Crystal record: RbGaH (R-3m)

This crystal was modelled from KGaH (R-3m) by replacing K by Rb.

VASP relaxed the cell in r2SCAN, with PBE PAW potentials (H, Ga_d, Rb_sv), a 520 eV cutoff, Gaussian smearing of 0.1 eV. A copy was also relaxed with PBEsol (Quantum ESPRESSO), the machine-learned potential MACE-MPA-0 and OFR2 (VASP).

Computing times, on virtual CPUs of a shared Intel Xeon server
Method | k-points | One run
r2SCAN (VASP) | 9×9×9 | not given
r2SCAN (GPAW) | 9×9×9 | 2.6 min on 8 CPUs
PBEsol (Quantum ESPRESSO) | 9×9×9 | not given
r2SCAN+rVV10 (VASP) | 9×9×9 | not given
OFR2 (VASP) | 9×9×9 | not given
HSE06 (VASP) | 8×8×8 | not given
MACE-MPA-0 | n/a | under 1 s on 1 CPU
One run is the wall time to compute the 6-atom cell from scratch, at fixed geometry with those k-points, plus any analysis of its bands, orbitals and charges, which differs between methods. HSE06 (VASP) takes its exact exchange from every second k-point along each axis.

OFR2 is an orbital-free form of r2SCAN, made for metals, which takes the density's Laplacian in place of the kinetic energy density.

data_RbGaH
_symmetry_space_group_name_H-M 'R-3m'
_symmetry_Int_Tables_number 166
_cell_length_a 4.8
_cell_length_b 4.8
_cell_length_c 21.62
_cell_angle_alpha 90
_cell_angle_beta 90
_cell_angle_gamma 120
loop_
_atom_site_label
_atom_site_fract_x
_atom_site_fract_y
_atom_site_fract_z
H1 0 0 0.2449
Rb1 0 0 0.0995
Ga1 0 0 0.3247

Rb has 3 H at 2.78 Å.

Property | r2SCAN | PBEsol | MACE-MPA-0 | OFR2
Formation energy (eV/atom) | −0.222 | −0.177 | −0.198 | −0.200
Volume per atom (Å³) | 23.96 | 23.24 | 24.81 | 22.93
Bulk modulus (GPa) | n/a | 17 | 15 | n/a
Shear modulus (GPa) | n/a | 11 | 9 | n/a
Debye temperature from elasticity (K) | n/a | 202 | 180 | n/a
Highest TO phonon at Γ (cm⁻¹) | n/a | 1256 | 1299 | n/a

It has no band gap in r2SCAN. It has none in HSE06 either. The hybrid r2SCAN0 in the program VASP has no result, as it ends with partly filled bands, in which exact exchange at long range can trap a run.

At 0 K, PBEsol finds no imaginary vibration at the zone centre.